Relaxed structures: YReRu2Si2

A uniaxial stress strained YReRu2Si2 along [100]. Positive strain is tensile. Indices refer to the conventional cell of the ordered crystal (Cmmm). On the hexagonal axes of the simpler crystal in which Ru and Re aren't told apart, [100] is of the type <11-20>. The atoms and the rest of the lattice relaxed, so that the only stress is the imposed one.

YReRu2Si2 (Cmmm), -2% uniaxial strain along [100], relaxed in PBE (VASP):
{"group": "Cmmm", "cell": {"a": 5.468, "b": 9.372, "c": 3.802}, "sites": [["Re", "2c", 0, 0.5, 0.5], ["Ru", "4f", 0.25, 0.25, 0.5], ["Si", "4i", 0, 0.3276, 0], ["Y", "2a", 0, 0, 0]]}

YReRu2Si2 (Cmmm), -1% uniaxial strain along [100], relaxed in PBE (VASP):
{"group": "Cmmm", "cell": {"a": 5.523, "b": 9.348, "c": 3.792}, "sites": [["Re", "2c", 0, 0.5, 0.5], ["Ru", "4f", 0.25, 0.25, 0.5], ["Si", "4i", 0, 0.3275, 0], ["Y", "2a", 0, 0, 0]]}

YReRu2Si2 (Cmmm), +1% uniaxial strain along [100], relaxed in PBE (VASP):
{"group": "Cmmm", "cell": {"a": 5.635, "b": 9.314, "c": 3.771}, "sites": [["Re", "2c", 0, 0.5, 0.5], ["Ru", "4f", 0.25, 0.25, 0.5], ["Si", "4i", 0, 0.3273, 0], ["Y", "2a", 0, 0, 0]]}

YReRu2Si2 (Cmmm), +2% uniaxial strain along [100], relaxed in PBE (VASP):
{"group": "Cmmm", "cell": {"a": 5.691, "b": 9.303, "c": 3.76}, "sites": [["Re", "2c", 0, 0.5, 0.5], ["Ru", "4f", 0.25, 0.25, 0.5], ["Si", "4i", 0, 0.3273, 0], ["Y", "2a", 0, 0, 0]]}

YReRu2Si2 (Cmmm), +2% uniaxial strain along [100], other dimensions held, relaxed in PBE (VASP):
{"group": "Cmmm", "cell": {"a": 5.691, "b": 9.329, "c": 3.782}, "sites": [["Re", "2c", 0, 0.5, 0.5], ["Ru", "4f", 0.25, 0.25, 0.5], ["Si", "4i", 0, 0.3275, 0], ["Y", "2a", 0, 0, 0]]}
